Relaxed structures from a DFT study of Si on O's site in ZnInGaO4 (R3m)

They can include metastable forms and reference structures, such as a clean host or a free molecule. Learned potentials proposed many of the starting structures, and made any amorphous part.

A periodic cell (Ga9In9O35SiZn9, charge -2), relaxed in DD-RSH-CAM:
63
Lattice="-4.966 -8.6013 0 4.966 -8.6013 0 -1.6553 -4.7785 8.5883" pbc="T T T"
Zn -0.007 -5.728 0.013
Zn -0.004 -11.46 0.472
O -1.661 -6.728 0.54
O 0.032 -3.797 0.54
O -0.01 -15.279 0.559
O -3.282 -9.571 0.563
O 3.297 -9.552 0.558
O 1.682 -6.703 0.554
O -1.796 -12.508 0.718
O 1.757 -12.48 0.672
O 0.004 -9.387 0.719
O 0.019 -17.21 2.44
O -0.032 -5.713 2.36
Ga 0.033 -15.289 2.5
O 1.69 -14.353 2.453
O -0.002 -11.463 2.486
O 3.346 -11.484 2.454
Ga -3.314 -9.553 2.52
Ga 3.328 -9.582 2.5
Ga -1.656 -6.689 2.501
Ga 1.641 -6.678 2.476
Ga 0.001 -3.819 2.5
O -1.641 -14.364 2.593
Ga -1.711 -12.453 2.585
Ga 1.727 -12.462 2.568
O -3.334 -11.439 2.594
Ga 0.001 -9.489 2.586
O -1.69 -8.592 2.596
O 1.692 -8.594 2.591
O 1.487 -6.59 4.334
O 0.146 -15.25 4.366
O -4.99 -12.446 4.431
O 1.666 -12.428 4.445
O 3.351 -9.701 4.366
O -1.647 -6.655 4.432
O -1.642 -12.388 4.479
O -3.314 -9.553 4.492
O -0.022 -9.582 4.48
In -1.664 -14.293 5.396
In 1.616 -8.612 5.397
In 0.044 -17.225 5.516
In 1.666 -14.337 5.542
In -3.337 -11.465 5.532
In 3.32 -11.473 5.542
In -1.669 -8.576 5.532
In -0.018 -5.721 5.545
In 0.01 -11.471 5.592
O -3.403 -13.287 6.568
O 0.082 -13.308 6.582
O -4.94 -10.633 6.604
O 1.637 -10.615 6.582
O -1.66 -10.507 6.595
O -3.19 -7.602 6.604
O -0.125 -7.607 6.568
O -1.665 -4.77 6.6
Si -1.695 -16.22 6.872
Zn -3.29 -13.399 8.506
Zn -0.01 -13.396 8.527
Zn 1.666 -10.492 8.527
Zn 0.029 -7.651 8.507
Zn -6.615 -13.382 8.584
Zn -4.96 -10.505 8.559
Zn -3.312 -7.652 8.559

A periodic cell (Ga9In9O35SiZn9, charge +3, net moment 1 μB), relaxed in DD-RSH-CAM:
63
Lattice="-4.966 -8.6013 0 4.966 -8.6013 0 -1.6553 -4.7785 8.5883" pbc="T T T"
Zn 0 -5.735 -0.001
Zn -3.264 -5.855 0.095
Zn -1.528 -2.847 0.095
Zn -0.153 -11.383 0.363
O -0.054 -15.297 0.503
O 1.663 -12.427 0.514
O -3.326 -9.551 0.466
O 3.287 -9.508 0.504
O -1.731 -12.455 0.626
O -0.011 -9.48 0.624
O -1.614 -6.707 0.639
O 1.664 -6.696 0.583
O 0.033 -3.851 0.64
Ga -0.032 -15.149 2.347
Ga -3.214 -9.614 2.311
Ga 3.172 -9.598 2.348
O 0.001 -17.205 2.484
O 1.623 -14.314 2.491
O -0.017 -11.46 2.467
O 3.275 -11.447 2.494
Ga 1.652 -6.688 2.526
O -1.658 -14.322 2.632
Ga -1.709 -12.417 2.587
Ga 1.644 -12.417 2.588
O -3.322 -11.427 2.565
Ga -0.035 -9.517 2.585
O -1.698 -8.613 2.561
O 1.64 -8.608 2.635
Ga -1.651 -6.693 2.578
O 0.015 -5.744 2.636
Ga 0.004 -3.825 2.578
Si 0.015 -17.209 4.142
O -1.381 -17.993 4.402
O 0.003 -15.608 4.397
O -3.581 -9.401 4.434
O -3.253 -15.326 4.545
O -4.987 -12.36 4.505
O -1.704 -12.359 4.496
O 1.638 -12.414 4.496
O -0.085 -9.551 4.494
O -1.722 -6.707 4.505
In -1.712 -14.246 5.495
In -0.037 -11.448 5.534
In 1.546 -8.598 5.485
In -0.022 -5.722 5.522
In 1.659 -14.344 5.579
In 3.32 -11.471 5.582
In -3.381 -11.43 5.611
In -1.727 -8.561 5.611
O -0.04 -13.436 6.507
O 1.685 -10.443 6.504
O -3.342 -13.368 6.579
O -1.737 -10.465 6.575
O -0.025 -7.628 6.577
O -1.664 -4.776 6.555
O -5.008 -10.489 6.698
O -3.355 -7.623 6.698
In -0.401 -16.975 6.913
Zn 3.295 -13.372 8.474
Zn -3.295 -13.342 8.533
Zn -0.05 -13.347 8.496
Zn 1.602 -10.485 8.496
Zn -0.026 -7.68 8.531

A periodic cell (Ga9In9O35SiZn9, charge +5, net moment 1 μB), relaxed in HSE06:
63
Lattice="-4.966 -8.6013 0 4.966 -8.6013 0 -1.6553 -4.7785 8.5883" pbc="T T T"
Zn 0.069 -11.328 0.022
Zn -1.683 -8.582 0.03
Zn -0.029 -5.716 0.024
Zn 1.618 -8.524 0.07
Zn -4.953 -8.745 0.248
Zn -3.129 -5.634 0.244
O -0.047 -15.226 0.296
Zn -1.893 -14.003 0.257
O -0.015 -3.78 0.55
O 1.656 -12.352 0.558
O -3.28 -9.576 0.628
O -0.037 -9.488 0.614
O 3.268 -9.549 0.568
O -1.625 -6.712 0.641
O 1.634 -6.617 0.618
O -0.001 -17.082 2.427
O 1.576 -14.347 2.43
O -1.59 -14.209 2.36
O -3.206 -11.495 2.405
O -0.139 -11.472 2.356
Ga 0.078 -3.839 2.439
Ga 1.53 -12.415 2.467
Ga 3.265 -9.44 2.475
O 1.602 -8.555 2.547
O 3.286 -11.445 2.573
Ga -3.304 -9.551 2.606
Ga -0.042 -9.527 2.573
Ga -1.669 -6.669 2.613
Ga 1.619 -6.652 2.566
O -0.028 -5.718 2.573
O -1.682 -8.571 2.735
Ga -0.033 -15.237 2.77
Ga -1.662 -12.392 2.873
O -1.647 -18.032 4.436
O -4.848 -12.402 4.417
O 1.49 -12.436 4.414
O -3.226 -15.211 4.482
O -0.074 -15.228 4.613
O -3.452 -9.602 4.557
O 0.056 -9.614 4.568
O -1.707 -6.527 4.582
O -1.664 -12.417 4.682
In 3.287 -11.471 4.699
In -1.685 -8.567 5.536
In 1.648 -8.521 5.504
In 0.045 -5.702 5.484
In -0.049 -17.149 5.62
In 1.596 -14.285 5.636
In -3.336 -11.45 5.666
In -0.026 -11.434 5.695
In -1.687 -14.301 5.751
O -1.704 -10.445 6.647
O -3.339 -7.619 6.6
O -0.002 -7.594 6.574
O -0.352 -19.226 6.729
O -1.719 -16.268 6.685
O -3.412 -13.341 6.655
O 0.018 -13.32 6.696
O 3.25 -12.924 6.682
O 1.897 -10.594 6.738
Si -1.722 -19.984 7.276
Zn 1.661 -16.213 8.549
Zn -0.065 -7.59 8.527

A periodic cell (Ga9In9O35SiZn9, charge +4), relaxed in r2SCAN:
63
Lattice="-4.966 -8.6013 0 4.966 -8.6013 0 -1.6553 -4.7785 8.5883" pbc="T T T"
Zn -3.261 -5.869 0.089
Zn -1.514 -2.843 0.09
Zn -0.161 -11.377 0.334
O -0.061 -15.301 0.48
O 1.661 -12.426 0.514
O -3.333 -9.547 0.454
O 3.287 -9.499 0.481
O -1.731 -12.458 0.601
O -0.01 -9.476 0.6
O -1.605 -6.711 0.627
O 1.668 -6.699 0.556
O 0.041 -3.859 0.627
Ga -0.035 -15.153 2.34
Ga -3.224 -9.608 2.315
Ga 3.173 -9.594 2.341
O -0.007 -17.196 2.513
O 1.625 -14.318 2.497
O -0.018 -11.459 2.459
O 3.279 -11.449 2.498
Ga 1.653 -6.689 2.513
O -1.664 -14.321 2.629
Ga -1.707 -12.413 2.577
Ga 1.64 -12.416 2.581
O -3.326 -11.425 2.575
Ga -0.037 -9.519 2.576
O -1.701 -8.611 2.573
O 1.637 -8.602 2.63
Ga -1.648 -6.692 2.573
O 0.02 -5.746 2.634
Ga 0.005 -3.829 2.573
Si 0.001 -17.202 4.2
O -1.419 -17.997 4.43
O -0.019 -15.575 4.431
O -3.244 -15.33 4.538
O -4.985 -12.363 4.501
O -1.698 -12.355 4.493
O 1.633 -12.412 4.497
O -0.085 -9.557 4.493
O -3.578 -9.403 4.464
O -1.717 -6.706 4.501
In -1.7 -14.256 5.483
In -0.036 -11.448 5.542
In 1.563 -8.603 5.48
In -0.016 -5.726 5.525
In 1.663 -14.342 5.579
In 3.319 -11.472 5.58
In -3.376 -11.427 5.611
In -1.724 -8.566 5.612
O -0.043 -13.441 6.524
O 1.685 -10.444 6.523
O -3.329 -13.375 6.591
O -1.723 -10.474 6.597
O -0.013 -7.633 6.591
O -1.663 -4.775 6.563
O -5.015 -10.49 6.701
O -3.355 -7.614 6.702
In -0.405 -16.97 6.928
Zn -3.303 -13.346 8.529
Zn -0.052 -13.347 8.492
Zn 1.6 -10.486 8.492
Zn -0.027 -7.674 8.528
Zn -1.665 -4.774 8.47
Zn -1.652 -10.517 8.583

A periodic cell (Ga9In9O35SiZn9, charge +4), relaxed in DD-RSH-CAM:
63
Lattice="-4.966 -8.6013 0 4.966 -8.6013 0 -1.6553 -4.7785 8.5883" pbc="T T T"
Zn 1.799 -8.566 0.086
Zn -1.792 -8.52 0.163
Zn 0.061 -11.628 0.289
O 0.001 -15.311 0.497
O -1.679 -12.475 0.504
O 0.018 -9.553 0.506
O 1.67 -6.658 0.511
O -3.357 -9.608 0.604
O 3.351 -9.589 0.638
O -1.657 -6.641 0.621
O 0 -3.829 0.576
O 1.73 -12.473 0.656
Ga 0.134 -15.389 2.337
Ga -1.69 -12.338 2.368
Ga 1.53 -6.752 2.352
O -1.643 -14.359 2.509
O -0.024 -11.487 2.456
Ga -3.308 -9.597 2.55
O -1.653 -8.62 2.469
O 1.626 -8.609 2.538
Ga 0.001 -3.838 2.547
O 0.027 -17.208 2.618
O 1.647 -14.382 2.598
Ga 1.694 -12.463 2.605
O -3.301 -11.499 2.559
O 3.327 -11.468 2.648
Ga -0.023 -9.57 2.553
Ga 3.331 -9.571 2.563
Ga -1.653 -6.696 2.577
O 0.004 -5.755 2.576
Si -1.644 -14.363 4.166
O -3.032 -15.17 4.412
O -0.27 -15.174 4.428
O -1.642 -12.765 4.421
O -1.667 -18.055 4.541
O -4.928 -12.459 4.518
O 1.596 -12.459 4.512
O -3.287 -9.626 4.484
O -0.029 -9.641 4.467
O -1.654 -6.712 4.511
In 0.057 -17.277 5.48
In 3.312 -11.49 5.524
In 1.584 -8.682 5.467
In -1.663 -8.636 5.501
In 1.658 -14.329 5.581
In -3.334 -11.532 5.612
In -0.004 -11.545 5.613
In -0.017 -5.715 5.582
O -1.663 -10.59 6.537
O 1.663 -10.528 6.534
O 0.068 -7.651 6.501
O -3.387 -7.648 6.531
O -4.989 -10.509 6.576
O -1.671 -4.783 6.586
O -3.352 -13.401 6.722
O 0.016 -13.418 6.694
In -1.686 -14.705 6.918
Zn -4.93 -10.51 8.54
Zn -1.693 -10.496 8.539
Zn 1.671 -10.538 8.46
Zn -0.034 -7.654 8.519
Zn -1.653 -4.833 8.537
Zn -3.3 -7.659 8.576
